Relaxed structures: NaNCO

Biaxial strain was applied to NaNCO in the (0001) plane. Positive strain is tensile. The atoms and the rest of the lattice relaxed, so that the only stress is the imposed one.

NaNCO (R3m), -1.2% biaxial strain in the (0001) plane, relaxed in r2SCAN (VASP):
{"group": "R3m", "cell": {"a": 3.518, "c": 15.155}, "sites": [["C", "3a", 0, 0, 0.9989], ["N", "3a", 0, 0, 0.0771], ["Na", "3a", 0, 0, 0.4959], ["O", "3a", 0, 0, 0.9181]]}

NaNCO (R3m), -1.2% biaxial strain in the (0001) plane, relaxed in PBEsol (Quantum ESPRESSO):
{"group": "R3m", "cell": {"a": 3.577, "c": 15.177}, "sites": [["C", "3a", 0, 0, 0.0009], ["N", "3a", 0, 0, 0.9223], ["Na", "3a", 0, 0, 0.5054], ["O", "3a", 0, 0, 0.0814]]}

NaNCO (R3m), -1.2% biaxial strain in the (0001) plane, relaxed in WC (GPAW):
{"group": "R3m", "cell": {"a": 3.594, "c": 15.167}, "sites": [["C", "3a", 0, 0, 0.9992], ["N", "3a", 0, 0, 0.0776], ["Na", "3a", 0, 0, 0.4945], ["O", "3a", 0, 0, 0.9186]]}

NaNCO (R3m), -1.2% biaxial strain in the (0001) plane, relaxed in LDA (CP2K):
{"group": "R3m", "cell": {"a": 3.428, "c": 15.029}, "sites": [["C", "3a", 0, 0, 0.0012], ["N", "3a", 0, 0, 0.9223], ["Na", "3a", 0, 0, 0.5041], ["O", "3a", 0, 0, 0.0825]]}

NaNCO (R3m), +1.2% biaxial strain in the (0001) plane, relaxed in r2SCAN (VASP):
{"group": "R3m", "cell": {"a": 3.604, "c": 14.991}, "sites": [["C", "3a", 0, 0, 0.9991], ["N", "3a", 0, 0, 0.0783], ["Na", "3a", 0, 0, 0.4951], ["O", "3a", 0, 0, 0.9175]]}

NaNCO (R3m), +1.2% biaxial strain in the (0001) plane, relaxed in PBEsol (Quantum ESPRESSO):
{"group": "R3m", "cell": {"a": 3.664, "c": 15.012}, "sites": [["C", "3a", 0, 0, 0.9993], ["N", "3a", 0, 0, 0.0789], ["Na", "3a", 0, 0, 0.4939], ["O", "3a", 0, 0, 0.9179]]}

NaNCO (R3m), +1.2% biaxial strain in the (0001) plane, relaxed in WC (GPAW):
{"group": "R3m", "cell": {"a": 3.681, "c": 15.009}, "sites": [["C", "3a", 0, 0, 0.9994], ["N", "3a", 0, 0, 0.0788], ["Na", "3a", 0, 0, 0.4938], ["O", "3a", 0, 0, 0.918]]}

NaNCO (R3m), +1.2% biaxial strain in the (0001) plane, relaxed in LDA (CP2K):
{"group": "R3m", "cell": {"a": 3.511, "c": 14.857}, "sites": [["C", "3a", 0, 0, 0.9989], ["N", "3a", 0, 0, 0.0788], ["Na", "3a", 0, 0, 0.4957], ["O", "3a", 0, 0, 0.9167]]}

NaNCO (R3m), +2.4% biaxial strain in the (0001) plane, relaxed in r2SCAN (VASP):
{"group": "R3m", "cell": {"a": 3.646, "c": 14.898}, "sites": [["C", "3a", 0, 0, 0.9991], ["N", "3a", 0, 0, 0.0787], ["Na", "3a", 0, 0, 0.4953], ["O", "3a", 0, 0, 0.9169]]}

NaNCO (R3m), +2.4% biaxial strain in the (0001) plane, relaxed in PBEsol (Quantum ESPRESSO):
{"group": "R3m", "cell": {"a": 3.707, "c": 14.932}, "sites": [["C", "3a", 0, 0, 0.0006], ["N", "3a", 0, 0, 0.9206], ["Na", "3a", 0, 0, 0.5065], ["O", "3a", 0, 0, 0.0824]]}

NaNCO (R3m), +2.4% biaxial strain in the (0001) plane, relaxed in WC (GPAW):
{"group": "R3m", "cell": {"a": 3.725, "c": 14.931}, "sites": [["C", "3a", 0, 0, 0.9996], ["N", "3a", 0, 0, 0.0793], ["Na", "3a", 0, 0, 0.4934], ["O", "3a", 0, 0, 0.9177]]}

NaNCO (R3m), +2.4% biaxial strain in the (0001) plane, relaxed in LDA (CP2K):
{"group": "R3m", "cell": {"a": 3.553, "c": 14.773}, "sites": [["C", "3a", 0, 0, 0.001], ["N", "3a", 0, 0, 0.9207], ["Na", "3a", 0, 0, 0.5046], ["O", "3a", 0, 0, 0.0837]]}

NaNCO (R3m), +2.4% biaxial strain in the (0001) plane, other dimensions held, relaxed in r2SCAN (VASP):
{"group": "R3m", "cell": {"a": 3.646, "c": 15.072}, "sites": [["C", "3a", 0, 0, 0.9992], ["N", "3a", 0, 0, 0.078], ["Na", "3a", 0, 0, 0.4949], ["O", "3a", 0, 0, 0.9179]]}

NaNCO (R3m), +2.4% biaxial strain in the (0001) plane, other dimensions held, relaxed in PBEsol (Quantum ESPRESSO):
{"group": "R3m", "cell": {"a": 3.707, "c": 15.093}, "sites": [["C", "3a", 0, 0, 0.0004], ["N", "3a", 0, 0, 0.9213], ["Na", "3a", 0, 0, 0.5069], ["O", "3a", 0, 0, 0.0814]]}

NaNCO (R3m), +2.4% biaxial strain in the (0001) plane, other dimensions held, relaxed in WC (GPAW):
{"group": "R3m", "cell": {"a": 3.725, "c": 15.088}, "sites": [["C", "3a", 0, 0, 0.9997], ["N", "3a", 0, 0, 0.0787], ["Na", "3a", 0, 0, 0.4929], ["O", "3a", 0, 0, 0.9187]]}

NaNCO (R3m), +2.4% biaxial strain in the (0001) plane, other dimensions held, relaxed in LDA (CP2K):
{"group": "R3m", "cell": {"a": 3.553, "c": 14.949}, "sites": [["C", "3a", 0, 0, 0.0009], ["N", "3a", 0, 0, 0.9214], ["Na", "3a", 0, 0, 0.505], ["O", "3a", 0, 0, 0.0827]]}
